Ti3Ir2PtAl3 (P-62m)

This crystal was modelled from Ti3Ir2NiAl3 (P-62m) by replacing Ni by Pt.

Structure relaxed by r2SCAN in our DFT code. Relaxed separately: the hybrid HSE06 (our DFT code), PBEsol (our DFT code) and the machine-learned potential SevenNet-l3i5.

Computing times, on virtual CPUs of a shared AMD EPYC server
Method | k-points | One run
r2SCAN (our DFT code) | 5×5×11 | 43 s on 1 CPU
PBEsol (our DFT code) | 5×5×11 | 25 s on 1 CPU
r2SCAN (our DFT code, second run) | 5×5×11 | 31 s on 1 CPU
TM (VASP) | 5×5×11 | not given
HSE06 (our DFT code) | 5×5×10 | 79 s on 4 CPUs
SevenNet-l3i5 | n/a | under 1 s on 1 CPU
One run is the wall time to compute the 9-atom cell from scratch, at fixed geometry with those k-points, plus any analysis of its bands, orbitals and charges, which differs between methods.

HSE06 tends to make a metal's bands too wide and its moments too large, so a GGA is often nearer to measurement. The density of states is a broadened average over interpolated bands, and can be 20% or more from the value at the Fermi level itself.

data_Ti3Ir2PtAl3
_symmetry_space_group_name_H-M 'P-62m'
_symmetry_Int_Tables_number 189
_cell_length_a 7.205
_cell_length_b 7.205
_cell_length_c 3.071
_cell_angle_alpha 90
_cell_angle_beta 90
_cell_angle_gamma 120
loop_
_atom_site_label
_atom_site_fract_x
_atom_site_fract_y
_atom_site_fract_z
Al1 0 0.2783 0.5
Ti1 0 0.6085 0
Pt1 0 0 0
Ir1 0.3333 0.6667 0.5

Property | r2SCAN | HSE06 | PBEsol | SevenNet-l3i5
Formation energy (eV/atom) | −0.968 | −1.052 | −0.878 | −0.934
Volume per atom (Å³) | 15.34 | 15.21 | 15.12 | 15.30
Bulk modulus (GPa) | n/a | 195 | 186 | 167
Density of states at E_F (states/eV per atom) | 0.26 | 0.15 | 0.43 | n/a
Shear modulus (GPa) | n/a | 100 | 84 | 44
Debye temperature from elasticity (K) | n/a | 428 | 394 | 287
Highest phonon at Γ (cm⁻¹) | 386 | 395 | 385 | 353

It has no band gap in r2SCAN. It has none in HSE06 either.

At 0 K, r2SCAN finds no imaginary vibration at the zone centre, though SevenNet-l3i5 finds a vibration that is very soft or unstable.